Relaxed structures: YSc4InN6

One point defect at a time was put into YSc4InN6: N vacancy (next to 6 Sc); Sc vacancy (site 2 of 2); H interstitial. The perfect cell has 36 atoms. Its lattice was held, and the atoms relaxed.

YSc4InN6 (P-3m1), relaxed in r2SCAN:
{"group": "P-3m1", "cell": {"a": 3.254, "c": 15.844}, "sites": [["In", "1a", 0, 0, 0], ["N", "2c", 0, 0, 0.2459], ["N", "2d", "1/3", "2/3", 0.4083], ["N", "2d", "1/3", "2/3", 0.914], ["Sc", "2d", "1/3", "2/3", 0.1643], ["Sc", "2d", "1/3", "2/3", 0.6731], ["Y", "1b", 0, 0, 0.5]]}

YSc4InN6 (P-3m1), relaxed in PBEsol:
{"group": "P-3m1", "cell": {"a": 3.236, "c": 15.738}, "sites": [["In", "1a", 0, 0, 0], ["N", "2c", 0, 0, 0.2461], ["N", "2d", "1/3", "2/3", 0.4083], ["N", "2d", "1/3", "2/3", 0.9132], ["Sc", "2d", "1/3", "2/3", 0.1646], ["Sc", "2d", "1/3", "2/3", 0.673], ["Y", "1b", 0, 0, 0.5]]}

YSc4InN6 (P-3m1), relaxed in r2SCAN+D3(BJ)-ATM:
{"group": "P-3m1", "cell": {"a": 3.247, "c": 15.808}, "sites": [["In", "1a", 0, 0, 0], ["N", "2c", 0, 0, 0.2458], ["N", "2d", "1/3", "2/3", 0.086], ["N", "2d", "1/3", "2/3", 0.5917], ["Sc", "2d", "1/3", "2/3", 0.3269], ["Sc", "2d", "1/3", "2/3", 0.8357], ["Y", "1b", 0, 0, 0.5]]}

A neutral N vacancy (next to 6 Sc) in YSc4InN6 (P-3m1), 36-atom cell, relaxed in r2SCAN:
{"group": "P31m", "cell": {"a": 5.636, "c": 15.844}, "sites": [["In", "1a", 0, 0, 0.0007], ["In", "2b", "1/3", "2/3", 0.0031], ["N", "1a", 0, 0, 0.2446], ["N", "2b", "1/3", "2/3", 0.2444], ["N", "2b", "1/3", "2/3", 0.7555], ["N", "3c", 0, 0.3332, 0.0844], ["N", "3c", 0, 0.3336, 0.5937], ["N", "3c", 0, 0.6668, 0.4075], ["N", "3c", 0, 0.6695, 0.9124], ["Sc", "3c", 0, 0.333, 0.3277], ["Sc", "3c", 0, 0.3516, 0.8387], ["Sc", "3c", 0, 0.6502, 0.6691], ["Sc", "3c", 0, 0.6669, 0.1665], ["Y", "1a", 0, 0, 0.5001], ["Y", "2b", "1/3", "2/3", 0.4974]]}

A neutral N vacancy (next to 6 Sc) in YSc4InN6 (P-3m1), 36-atom cell, relaxed in PBEsol:
{"group": "P31m", "cell": {"a": 5.605, "c": 15.738}, "sites": [["In", "1a", 0, 0, 0.0008], ["In", "2b", "1/3", "2/3", 0.0031], ["N", "1a", 0, 0, 0.2447], ["N", "2b", "1/3", "2/3", 0.2446], ["N", "2b", "1/3", "2/3", 0.7553], ["N", "3c", 0, 0.3332, 0.0851], ["N", "3c", 0, 0.3339, 0.5938], ["N", "3c", 0, 0.6669, 0.4075], ["N", "3c", 0, 0.6699, 0.9115], ["Sc", "3c", 0, 0.333, 0.3278], ["Sc", "3c", 0, 0.3521, 0.8385], ["Sc", "3c", 0, 0.6497, 0.669], ["Sc", "3c", 0, 0.6669, 0.1668], ["Y", "1a", 0, 0, 0.4999], ["Y", "2b", "1/3", "2/3", 0.4974]]}

A neutral N vacancy (next to 6 Sc) in YSc4InN6 (P-3m1), 36-atom cell, relaxed in r2SCAN+D3(BJ)-ATM:
{"group": "P31m", "cell": {"a": 5.624, "c": 15.808}, "sites": [["In", "1a", 0, 0, 0.0007], ["In", "2b", "1/3", "2/3", 0.003], ["N", "1a", 0, 0, 0.2446], ["N", "2b", "1/3", "2/3", 0.2444], ["N", "2b", "1/3", "2/3", 0.7555], ["N", "3c", 0, 0.3332, 0.0844], ["N", "3c", 0, 0.3336, 0.5938], ["N", "3c", 0, 0.6668, 0.4075], ["N", "3c", 0, 0.6695, 0.9124], ["Sc", "3c", 0, 0.333, 0.3276], ["Sc", "3c", 0, 0.3511, 0.8386], ["Sc", "3c", 0, 0.6506, 0.6692], ["Sc", "3c", 0, 0.6669, 0.1664], ["Y", "1a", 0, 0, 0.5001], ["Y", "2b", "1/3", "2/3", 0.4974]]}

A neutral Sc vacancy (site 2 of 2) in YSc4InN6 (P-3m1), 36-atom cell, spin-polarized, relaxed in r2SCAN:
{"group": "P31m", "cell": {"a": 5.636, "c": 15.844}, "sites": [["In", "3c", 0, 0.335, 0.9987], ["N", "1a", 0, 0, 0.408], ["N", "1a", 0, 0, 0.9135], ["N", "2b", "1/3", "2/3", 0.407], ["N", "2b", "1/3", "2/3", 0.9164], ["N", "3c", 0, 0.3336, 0.246], ["N", "3c", 0, 0.3595, 0.7589], ["N", "3c", 0, 0.6411, 0.587], ["N", "3c", 0, 0.6676, 0.0868], ["Sc", "1a", 0, 0, 0.1646], ["Sc", "2b", "1/3", "2/3", 0.1642], ["Sc", "2b", "1/3", "2/3", 0.6737], ["Sc", "3c", 0, 0.6633, 0.328], ["Sc", "3c", 0, 0.6748, 0.8308], ["Y", "3c", 0, 0.3273, 0.5032]]}

A neutral Sc vacancy (site 2 of 2) in YSc4InN6 (P-3m1), 36-atom cell, spin-polarized, relaxed in PBEsol:
{"group": "P31m", "cell": {"a": 5.605, "c": 15.738}, "sites": [["In", "3c", 0, 0.3349, 0.9989], ["N", "1a", 0, 0, 0.407], ["N", "1a", 0, 0, 0.9126], ["N", "2b", "1/3", "2/3", 0.4067], ["N", "2b", "1/3", "2/3", 0.9155], ["N", "3c", 0, 0.3335, 0.246], ["N", "3c", 0, 0.3597, 0.7589], ["N", "3c", 0, 0.6401, 0.5872], ["N", "3c", 0, 0.6676, 0.0875], ["Sc", "1a", 0, 0, 0.1651], ["Sc", "2b", "1/3", "2/3", 0.1647], ["Sc", "2b", "1/3", "2/3", 0.6728], ["Sc", "3c", 0, 0.6636, 0.3285], ["Sc", "3c", 0, 0.6748, 0.8304], ["Y", "3c", 0, 0.3265, 0.5038]]}

A neutral Sc vacancy (site 2 of 2) in YSc4InN6 (P-3m1), 36-atom cell, spin-polarized, relaxed in r2SCAN+D3(BJ)-ATM:
{"group": "P31m", "cell": {"a": 5.624, "c": 15.808}, "sites": [["In", "3c", 0, 0.3349, 0.9987], ["N", "1a", 0, 0, 0.4079], ["N", "1a", 0, 0, 0.9136], ["N", "2b", "1/3", "2/3", 0.407], ["N", "2b", "1/3", "2/3", 0.9163], ["N", "3c", 0, 0.3335, 0.246], ["N", "3c", 0, 0.3592, 0.7588], ["N", "3c", 0, 0.6416, 0.5871], ["N", "3c", 0, 0.6676, 0.0868], ["Sc", "1a", 0, 0, 0.1646], ["Sc", "2b", "1/3", "2/3", 0.1642], ["Sc", "2b", "1/3", "2/3", 0.6738], ["Sc", "3c", 0, 0.6633, 0.3279], ["Sc", "3c", 0, 0.6748, 0.8308], ["Y", "3c", 0, 0.3273, 0.5032]]}

A neutral H interstitial in YSc4InN6 (P-3m1), 36-atom cell, relaxed in r2SCAN:
37
Lattice="4.8812 2.8182 0 -4.8812 2.8182 0 0 0 15.844" pbc="T T T"
In -4.837 2.811 0.044
In -1.581 2.817 0.04
In 1.669 2.817 0.04
N -1.583 0.943 1.378
N -3.21 3.761 1.378
N 0.044 3.76 1.379
Sc -3.211 1.887 2.634
Sc 0.044 1.884 2.635
Sc -1.582 4.705 2.634
N -4.837 2.829 3.903
N -1.585 2.827 3.906
N 1.673 2.827 3.906
Sc -1.589 0.955 5.184
Sc -3.204 3.773 5.184
Sc 0.044 3.767 5.194
N -3.21 1.891 6.48
N 0.044 1.902 6.48
N -1.583 4.709 6.48
Y 0.044 0.053 7.84
Y -1.603 2.827 7.916
Y 1.691 2.827 7.916
N -1.572 0.933 9.421
N 0.044 3.738 9.385
N -3.222 3.751 9.421
H 0.044 4.698 9.763
Sc 0.044 1.81 10.703
Sc -3.088 1.884 10.75
Sc 3.176 1.884 10.75
N -4.837 2.794 11.976
N -1.583 2.807 11.985
N 1.671 2.807 11.985
Sc -1.572 0.923 13.309
Sc -3.221 3.741 13.309
Sc 0.044 3.751 13.258
N -3.21 1.868 14.508
N 0.044 1.868 14.505
N -1.583 4.686 14.508

A neutral H interstitial in YSc4InN6 (P-3m1), 36-atom cell, relaxed in PBEsol:
37
Lattice="4.8541 2.8025 0 -4.8541 2.8025 0 0 0 15.7382" pbc="T T T"
In -4.81 2.795 0.043
In -1.573 2.8 0.04
In 1.66 2.8 0.04
N -1.574 0.937 1.38
N -3.192 3.74 1.38
N 0.044 3.738 1.381
Sc -3.193 1.876 2.621
Sc 0.044 1.873 2.621
Sc -1.573 4.679 2.621
N -4.81 2.813 3.88
N -1.576 2.812 3.883
N 1.663 2.812 3.883
Sc -1.581 0.95 5.152
Sc 0.044 3.747 5.16
Sc -3.186 3.753 5.152
N -3.192 1.88 6.436
N 0.044 1.892 6.435
N -1.575 4.682 6.436
Y 0.044 0.051 7.788
Y -1.592 2.813 7.865
Y 1.679 2.813 7.865
N 0.044 3.723 9.328
N -1.562 0.926 9.357
N -3.205 3.729 9.357
H 0.044 4.706 9.704
Sc 0.044 1.803 10.629
Sc -3.075 1.867 10.674
Sc 3.163 1.867 10.674
N -1.573 2.789 11.903
N 1.66 2.789 11.903
N 0.044 5.578 11.891
Sc -1.564 0.915 13.214
Sc -3.203 3.718 13.214
Sc 0.044 3.728 13.167
N -3.192 1.855 14.399
N 0.044 1.855 14.397
N -1.575 4.658 14.399

A neutral H interstitial in YSc4InN6 (P-3m1), 36-atom cell, relaxed in r2SCAN+D3(BJ)-ATM:
37
Lattice="4.8709 2.8122 0 -4.8709 2.8122 0 0 0 15.8084" pbc="T T T"
In -4.827 2.805 0.044
In -1.578 2.811 0.04
In 1.666 2.811 0.04
N -1.58 0.941 1.375
N -3.203 3.753 1.375
N 0.044 3.751 1.376
Sc -3.204 1.883 2.628
Sc 0.044 1.88 2.629
Sc -1.579 4.695 2.628
N -4.827 2.822 3.894
N -1.581 2.821 3.897
N 1.669 2.821 3.897
Sc -1.586 0.953 5.172
Sc -3.197 3.765 5.172
Sc 0.044 3.759 5.181
N -3.203 1.886 6.465
N 0.044 1.898 6.464
N -1.58 4.698 6.465
Y 0.044 0.052 7.823
Y -1.599 2.821 7.898
Y 1.687 2.821 7.898
N -1.568 0.931 9.4
N -3.215 3.743 9.4
N 0.044 3.731 9.367
H 0.044 4.692 9.742
Sc 0.044 1.807 10.679
Sc -3.083 1.879 10.725
Sc 3.171 1.879 10.725
N -4.827 2.788 11.949
N -1.579 2.801 11.959
N 1.667 2.801 11.959
Sc 0.044 3.743 13.229
Sc -1.569 0.921 13.278
Sc -3.214 3.733 13.278
N -3.203 1.864 14.475
N 0.044 1.864 14.473
N -1.58 4.676 14.475
